Relaxed structures: ReSTe

Shear strain was applied to ReSTe between [001] and [110]. The strain is the decrease of the right angle between them, in hundredths of a radian. Only the atoms relaxed in the strained cells.

ReSTe (F-43m), +1.5% shear strain between [001] and [110], relaxed in PBE (GPAW):
{"group": "Cm", "cell": {"a": 12.358, "b": 7.186, "c": 7.186, "beta": 124.69}, "sites": [["Re", "2a", 0.0973, 0, 0.2923], ["Re", "2a", 0.0981, 0, 0.9024], ["Re", "4b", 0.4023, 0.3047, 0.9028], ["S", "2a", 0.3702, 0.5, 0.1291], ["S", "2a", 0.372, 0.5, 0.6152], ["S", "4b", 0.1289, 0.2578, 0.1282], ["Te", "2a", 0.3721, 0, 0.1162], ["Te", "2a", 0.3723, 0, 0.6276], ["Te", "4b", 0.1278, 0.2444, 0.6276]]}

ReSTe (F-43m), +3% shear strain between [001] and [110], relaxed in PBE (GPAW):
{"group": "Cm", "cell": {"a": 12.27, "b": 7.186, "c": 7.186, "beta": 124.11}, "sites": [["Re", "2a", 0.0969, 0, 0.2915], ["Re", "2a", 0.0985, 0, 0.9024], ["Re", "4b", 0.4023, 0.3047, 0.9032], ["S", "2a", 0.3693, 0.5, 0.1293], ["S", "2a", 0.3728, 0.5, 0.617], ["S", "4b", 0.1289, 0.2578, 0.1275], ["Te", "2a", 0.3721, 0, 0.116], ["Te", "2a", 0.3724, 0, 0.6274], ["Te", "4b", 0.1278, 0.2444, 0.6275]]}

ReSTe (F-43m), +4.5% shear strain between [001] and [110], relaxed in PBE (GPAW):
{"group": "Cm", "cell": {"a": 12.182, "b": 7.186, "c": 7.187, "beta": 123.54}, "sites": [["Re", "2a", 0.0964, 0, 0.2906], ["Re", "2a", 0.0989, 0, 0.9024], ["Re", "4b", 0.4023, 0.3047, 0.9036], ["S", "2a", 0.3684, 0.5, 0.1294], ["S", "2a", 0.3737, 0.5, 0.6189], ["S", "4b", 0.1289, 0.2578, 0.1267], ["Te", "2a", 0.3722, 0, 0.1158], ["Te", "2a", 0.3725, 0, 0.6276], ["Te", "4b", 0.1278, 0.2444, 0.6273]]}
